Crystal record: Pd4Mg3Al (Im-3m)

This crystal was modelled from PdAl (Pm-3m) by replacing 75% of the Al by Mg in an ordered pattern.

r2SCAN: meta-GGA DFT (VASP), gave the structure
HSE06: hybrid DFT (VASP), at the r2SCAN geometry
PET-OMAD-S: machine-learned potential, relaxed for itself

Computing times, on virtual CPUs of a shared Intel Xeon server
Method | k-points | One run
r2SCAN (VASP) | 9×9×9 | 1.8 min on 1 CPU
HSE06 (VASP) | 8×8×8 | 12 min on 16 CPUs
PET-OMAD-S | n/a | under 1 s on 1 CPU
One run is the wall time to compute the 8-atom cell from scratch, at fixed geometry with those k-points, plus any analysis of its bands, orbitals and charges, which differs between methods. HSE06 (VASP) takes its exact exchange from every second k-point along each axis.

r2SCAN: This metal's shear constants change too much with the k-mesh or smearing to give. HSE06 tends to make a metal's bands too wide and its moments too large, so a GGA is often nearer to measurement. The density of states is a broadened average over interpolated bands, and can be 20% or more from the value at the Fermi level itself.

The crystal is cubic (Im-3m). Its primitive cell in extended XYZ format, in Å:
8
Lattice="3.1201 3.1201 3.1201 -3.1201 3.1201 -3.1201 -3.1201 -3.1201 3.1201" pbc="T T T"
Mg 1.56 1.56 1.56
Mg -1.56 1.56 1.56
Mg -1.56 -1.56 1.56
Al -1.56 1.56 -1.56
Pd 0 0 0
Pd -3.12 0 0
Pd 0 0 3.12
Pd 0 3.12 0

At 0 K, PBEsol in the program VASP finds no imaginary vibration at the zone centre, though PET-OMAD-S finds almost no stiffness against one strain. Its r2SCAN energy of mixing from PdAl and PdMg in the Pm-3m structure is −16 meV/atom.

Method | Formation energy (eV/atom) | Volume per atom (Å³) | Bulk modulus (GPa) | Density of states within 0.4 eV of E_F (states/eV per atom)
r2SCAN | −0.789 | 15.19 | 122 | 0.37
HSE06 | n/a | n/a | n/a | 0.30
PET-OMAD-S | −0.761 | 15.05 | n/a | n/a

It has no band gap in r2SCAN, and the states at the Fermi level are mainly Pd d and Pd p. It has none in HSE06 either. The force field EAM disagrees on the volume per atom, giving 17.43 Å³.